Crystal record: TiZrTa2Si2 (I4mm)

This crystal was derived from HfZrTa2Si2 (I4mm) by replacing Hf by Ti.

We optimised the atoms and lattice with plane-wave r2SCAN in our DFT code, keeping the symmetry. For comparison we relaxed it with the hybrid HSE06 (our DFT code), PBEsol (our DFT code) and the machine-learned potential PET-OMAD-S.

Computing times, on virtual CPUs of a shared AMD EPYC server
Method | k-points | One run
r2SCAN (our DFT code) | 10×10×10 | 76 s on 1 CPU
PBEsol (our DFT code) | 10×10×10 | 43 s on 1 CPU
TM (VASP) | 10×10×10 | not given
r2SCAN+SOC (our DFT code) | 10×10×10 | 2.6 min on 1 CPU
HSE06 (our DFT code) | 8×8×8 | 1.9 min on 6 CPUs
PET-OMAD-S | n/a | under 1 s on 1 CPU
PBEsol+DMFT (w2dynamics) | 10×10×10 | not given
One run is the wall time to compute the 6-atom cell from scratch, at fixed geometry with those k-points, plus any analysis of its bands, orbitals and charges, which differs between methods. DMFT's k-points and times are for primitive cells, which can have fewer atoms, and one run covers its bands and all the iterations of its loop.

HSE06 tends to make a metal's bands too wide and its moments too large, so a GGA is often nearer to measurement. The density of states is a broadened average over interpolated bands, and can be 20% or more from the value at the Fermi level itself.

data_TiZrTa2Si2
_symmetry_space_group_name_H-M 'I4mm'
_symmetry_Int_Tables_number 107
_cell_length_a 3.801
_cell_length_b 3.801
_cell_length_c 14.428
_cell_angle_alpha 90
_cell_angle_beta 90
_cell_angle_gamma 90
loop_
_atom_site_label
_atom_site_fract_x
_atom_site_fract_y
_atom_site_fract_z
Si1 0 0 0.4586
Si2 0 0 0.1871
Zr1 0 0 0.6446
Ti1 0 0 0.998
Ta1 0 0.5 0.3246

Formation energy (eV/atom): r2SCAN gives −0.649, HSE06 gives −0.688, PBEsol gives −0.652, PET-OMAD-S gives −0.661
Volume per atom (Å³): r2SCAN gives 17.37, HSE06 gives 17.28, PBEsol gives 17.00, PET-OMAD-S gives 17.06
Bulk modulus (GPa): HSE06 gives 167, PBEsol gives 164, PET-OMAD-S gives 154
Density of states at E_F (states/eV per atom): r2SCAN gives 0.46, HSE06 gives 0.36, PBEsol gives 0.50
Shear modulus (GPa): HSE06 gives 67, PBEsol gives 55, PET-OMAD-S gives 48
Highest phonon at Γ (cm⁻¹): r2SCAN gives 392, HSE06 gives 402, PBEsol gives 395, PET-OMAD-S gives 382

It has no band gap in r2SCAN, and the states at the Fermi level are mainly Ta d and Ti d. It has none in HSE06 either. Dynamical mean-field theory (PBEsol+DMFT in w2dynamics; U = 3.7 eV and J = 0.57 eV on Ti d) describes the paramagnet at 600 K. Such results depend on U and J. The paramagnet is a Fermi liquid. It has a mass enhancement of 1.1 and no large unscreened d moment.

At 0 K, r2SCAN finds no imaginary vibration at the zone centre.